Relaxed structures: Fe4Ni5

In Fe4Ni5, every Fe atom was replaced by Mn or Ru. Each began in the structure of Fe4Ni5, and the atoms and the lattice relaxed within its symmetry.

Fe4Ni5 (I4/mmm), spin-polarized, relaxed in PBEsol:
{"group": "I4/mmm", "cell": {"a": 7.524, "c": 3.431}, "sites": [["Fe", "8i", 0, 0.3283, 0], ["Ni", "2a", 0, 0, 0], ["Ni", "8h", 0.1657, 0.1657, 0.5]]}

Fe4Ni5 (I4/mmm), spin-polarized, relaxed in r2SCAN+rVV10:
{"group": "I4/mmm", "cell": {"a": 7.598, "c": 3.447}, "sites": [["Fe", "8i", 0, 0.325, 0], ["Ni", "2a", 0, 0, 0], ["Ni", "8h", 0.1647, 0.1647, 0.5]]}

Fe4Ni5 (I4/mmm), spin-polarized, relaxed in HSE06 (doubtful: it relaxed to a cell whose proportions differ from the given one's by over 8%):
{"group": "I4/mmm", "cell": {"a": 7.466, "c": 3.784}, "sites": [["Fe", "8i", 0, 0.322, 0], ["Ni", "2a", 0, 0, 0], ["Ni", "8h", 0.1659, 0.1659, 0.5]]}

Mn4Ni5 (I4/mmm), spin-polarized, not the ground state, relaxed in r2SCAN+rVV10:
{"group": "I4/mmm", "cell": {"a": 7.692, "c": 3.66}, "sites": [["Mn", "8i", 0, 0.3109, 0], ["Ni", "2a", 0, 0, 0], ["Ni", "8h", 0.1646, 0.1646, 0.5]]}

Mn4Ni5 (I4/mmm), spin-polarized, not the ground state, relaxed in HSE06:
{"group": "I4/mmm", "cell": {"a": 7.775, "c": 3.866}, "sites": [["Mn", "8i", 0, 0.3041, 0], ["Ni", "2a", 0, 0, 0], ["Ni", "8h", 0.1642, 0.1642, 0.5]]}

Ru4Ni5 (I4/mmm), relaxed in PBEsol:
{"group": "I4/mmm", "cell": {"a": 7.631, "c": 3.649}, "sites": [["Ni", "2a", 0, 0, 0], ["Ni", "8h", 0.1662, 0.1662, 0.5], ["Ru", "8i", 0, 0.3317, 0]]}

Ru4Ni5 (I4/mmm), relaxed in r2SCAN+rVV10:
{"group": "I4/mmm", "cell": {"a": 7.625, "c": 3.657}, "sites": [["Ni", "2a", 0, 0, 0], ["Ni", "8h", 0.1658, 0.1658, 0.5], ["Ru", "8i", 0, 0.3312, 0]]}

Ru4Ni5 (I4/mmm), relaxed in HSE06:
{"group": "I4/mmm", "cell": {"a": 7.617, "c": 3.659}, "sites": [["Ni", "2a", 0, 0, 0], ["Ni", "8h", 0.1667, 0.1667, 0.5], ["Ru", "8i", 0, 0.3325, 0]]}

Ru4Ni5 (I4/mmm), held on the lattice of Fe4Ni5, relaxed in r2SCAN:
{"group": "I4/mmm", "cell": {"a": 7.622, "c": 3.462}, "sites": [["Ni", "2a", 0, 0, 0], ["Ni", "8h", 0.1661, 0.1661, 0.5], ["Ru", "8i", 0, 0.33, 0]]}

Ru4Ni5 (I4/mmm), held on the lattice of Fe4Ni5, relaxed in PBEsol:
{"group": "I4/mmm", "cell": {"a": 7.524, "c": 3.431}, "sites": [["Ni", "2a", 0, 0, 0], ["Ni", "8h", 0.1658, 0.1658, 0.5], ["Ru", "8i", 0, 0.3297, 0]]}

Ru4Ni5 (I4/mmm), held on the lattice of Fe4Ni5, relaxed in r2SCAN+rVV10:
{"group": "I4/mmm", "cell": {"a": 7.598, "c": 3.447}, "sites": [["Ni", "2a", 0, 0, 0], ["Ni", "8h", 0.166, 0.166, 0.5], ["Ru", "8i", 0, 0.3297, 0]]}

Ru4Ni5 (I4/mmm), held on the lattice of Fe4Ni5, relaxed in HSE06 (doubtful: it relaxed to a cell whose proportions differ from the given one's by over 8%):
{"group": "I4/mmm", "cell": {"a": 7.468, "c": 3.782}, "sites": [["Ni", "2a", 0, 0, 0], ["Ni", "8h", 0.1644, 0.1644, 0.5], ["Ru", "8i", 0, 0.3318, 0]]}
